Computed properties of Ti2CO (P-6m2)

This crystal was built from Cr2CO (P-6m2; itself made from MoN by substitution) by replacing Cr by Ti.

PBE: plane-wave DFT (GPAW), gave the structure
PBEsol+U: plane-wave DFT (VASP; U = 3 eV on Ti d, U = 3.1 eV on V d, U = 3.5 eV on Cr d, U = 4.5 eV on Mn d, U = 4 eV on Co d), relaxed for itself
SevenNet-0: machine-learned potential, relaxed for itself

Computing times, on virtual CPUs of a shared server
Method | k-points | One run
PBE (GPAW) | 17×17×8 | 2.3 min on 2 CPUs
PBEsol+U (VASP) | 17×17×8 | not given
MS2 (VASP) | 17×17×8 | not given
SevenNet-0 | n/a | under 1 s on 1 CPU
One run is the wall time to compute the 4-atom cell from scratch, at fixed geometry with those k-points, plus any analysis of its bands, orbitals and charges, which differs between methods.

The density of states is a broadened average over interpolated bands, and can be 20% or more from the value at the Fermi level itself. The formation energy's elemental references include diamond-cubic C. The Fermi velocity is from interpolated bands, which at times puts it 10 to 20% too low.

Property | Method and value
Formation energy (eV/atom) | PBE gives −1.496
Volume per atom (Å³) | PBE gives 10.47, PBEsol+U gives 10.55, SevenNet-0 gives 10.06
Bulk modulus (GPa) | SevenNet-0 gives 221
Density of states at E_F (states/eV per atom) | PBE gives 0.43, PBEsol+U gives 0.31
Mean Fermi velocity (10⁵ m/s) | PBE gives 2.6, PBEsol+U gives 3.2

It has no band gap in PBE, and the states at the Fermi level are mainly Ti d.

A sample of this composition has been made, with a cell that fits Fm-3m (Miller et al., 2016).

At 0 K, SevenNet-0 finds no imaginary vibration in a supercell of 32 atoms.

The crystal is hexagonal (P-6m2). Its primitive cell in extended XYZ format, in Å:
4
Lattice="3.0202 0 0 -1.5101 2.6156 0 0 0 5.3022" pbc="T T T"
C 1.51 0.872 0
O 0 1.744 2.651
Ti 0 0 4.041
Ti 0 0 1.261